CsNa2NbSe4 (I-42m)

This crystal was derived from KNa2VSe4 (I-42m) by replacing K by Cs, then replacing V by Nb.

How was it computed?
We optimised the atoms and lattice with plane-wave PBEsol in VASP, keeping the symmetry. For comparison we relaxed it with the hybrid HSE06 (VASP) and the machine-learned potential PET-MAD-S 1.6+D3(BJ).

Computing times, on virtual CPUs of a shared Intel Xeon server
Method | k-points | One run
PBEsol (VASP) | 5×5×5 | not given
r2SCAN (GPAW) | 5×5×5 | 3.6 min on 2 CPUs
DD-PBE0 (VASP) | 3×3×3 | not given
HSE06 (VASP) | 3×3×3 | not given
PET-MAD-S 1.6+D3(BJ) | n/a | under 1 s on 1 CPU
PBEsol+DMFT (w2dynamics) | 6×6×6 | not given
One run is the wall time to compute the 8-atom cell from scratch, at fixed geometry with those k-points, plus any analysis of its bands, orbitals and charges, which differs between methods. One run of DD-PBE0 (VASP) leaves out the run for its permittivity. Semilocal runs correct the energies, forces and stresses of HSE06 (VASP) for a coarse k-mesh, and a single run's time leaves them out. DMFT's k-points and times are for primitive cells, which can have fewer atoms, and one run covers its bands and all the iterations of its loop.

The HSE06 k-mesh is coarse, which can put its gap about 0.05 eV off.

What does the calculation predict?
Property | Method and value
Band gap (eV) | PBEsol gives 1.65, HSE06 gives 2.60
Formation energy (eV/atom) | PBEsol gives −0.983, HSE06 gives −1.164, PET-MAD-S 1.6+D3(BJ) gives −1.229
Volume per atom (Å³) | PBEsol gives 32.31, HSE06 gives 33.78, PET-MAD-S 1.6+D3(BJ) gives 32.28
Bulk modulus (GPa) | PBEsol gives 19, PET-MAD-S 1.6+D3(BJ) gives 21
Harmonic-mean electron mass (m_e) | HSE06 gives 0.909

In PBEsol the gap is direct; the valence edge is mainly Se p; the conduction edge is mainly Nb d. AK13 in the program VASP disagrees on the harmonic-mean electron mass, giving 1.654 m_e. Dynamical mean-field theory (PBEsol+DMFT in w2dynamics; U = 3 eV and J = 0.48 eV on Nb d; a static U of 3 eV on Se p) describes the paramagnet at 600 K. Such results depend on U and J, and a gap is typically 0.6 eV off. The paramagnet is an insulator, whose states are 1% Nb d just below the gap and 64% just above. It has a gap of about 1.9 eV and no large unscreened d moment.

What is known of its stability?
At 0 K, PBEsol finds no imaginary vibration at the zone centre, though PET-MAD-S 1.6+D3(BJ) finds it unstable, with imaginary vibration in a supercell of 64 atoms (down to 45i cm⁻¹).

Where are the atoms?
{"space_group": "I-42m (No. 121)", "abc_angstrom": [7.558, 7.558, 9.05], "angles": [90, 90, 90], "sites": [["Na", "4d", 0, 0.5, 0.25], ["Cs", "2a", 0, 0, 0], ["Nb", "2b", 0, 0, 0.5], ["Se", "8i", 0.1842, 0.1842, 0.3481]]}